Crystal record: La4ZrTi3Si4 (I-42m)

La4ZrTi3Si4 was modelled from LaZrSi (P4/nmm) by replacing 75% of the Zr by Ti in an ordered pattern.

VASP relaxed the cell in r2SCAN, with PBE PAW potentials (Si, Ti_sv, Zr_sv, La), a 450 eV cutoff, Gaussian smearing of 0.1 eV. That geometry also served for TPSS (VASP). A copy was also relaxed with PBEsol (VASP) and the machine-learned potential PET-OMAD-S.

Computing times, on virtual CPUs of a shared Intel Xeon server
Method | k-points | One run
r2SCAN (VASP) | 5×5×5 | 3.3 min on 6 CPUs
PBEsol (VASP) | 5×5×5 | 91 s on 6 CPUs
SCAN+rVV10 (VASP) | 5×5×5 | 4.8 min on 8 CPUs
TPSS (VASP) | 5×5×5 | 1.7 h on 1 CPU
PET-OMAD-S | n/a | under 1 s on 1 CPU
One run is the wall time to compute the 12-atom cell from scratch, at fixed geometry with those k-points, plus any analysis of its bands, orbitals and charges, which differs between methods.

The density of states is a broadened average over interpolated bands, and can be 20% or more from the value at the Fermi level itself. The k-mesh alone can make changes of about 3% in the density of states, so its trend here is hardly resolved.

{"space_group": "I-42m (No. 121)", "abc_angstrom": [5.947, 5.947, 15.839], "angles": [90, 90, 90], "sites": [["Si", "8i", 0.2569, 0.2569, 0.3922], ["Ti", "4c", 0, 0.5, 0], ["Ti", "2a", 0, 0, 0], ["Zr", "2b", 0, 0, 0.5], ["La", "8i", 0.2497, 0.2497, 0.1759]]}

Property | r2SCAN | PBEsol | PET-OMAD-S | TPSS
Formation energy (eV/atom) | −0.618 | −0.597 | −0.575 | n/a
Volume per atom (Å³) | 23.34 | 22.27 | 22.64 | n/a
Density of states within 0.4 eV of E_F (states/eV per atom) | 1.12 | 1.18 | n/a | 1.22

It has no band gap in r2SCAN, and the states at the Fermi level are mainly Ti d and La d.

At 0 K, PET-OMAD-S finds it unstable, with imaginary vibration at the zone centre (down to 181i cm⁻¹). Its r2SCAN energy of mixing from LaZrSi and LaTiSi in the P4/nmm structure is +8 meV/atom.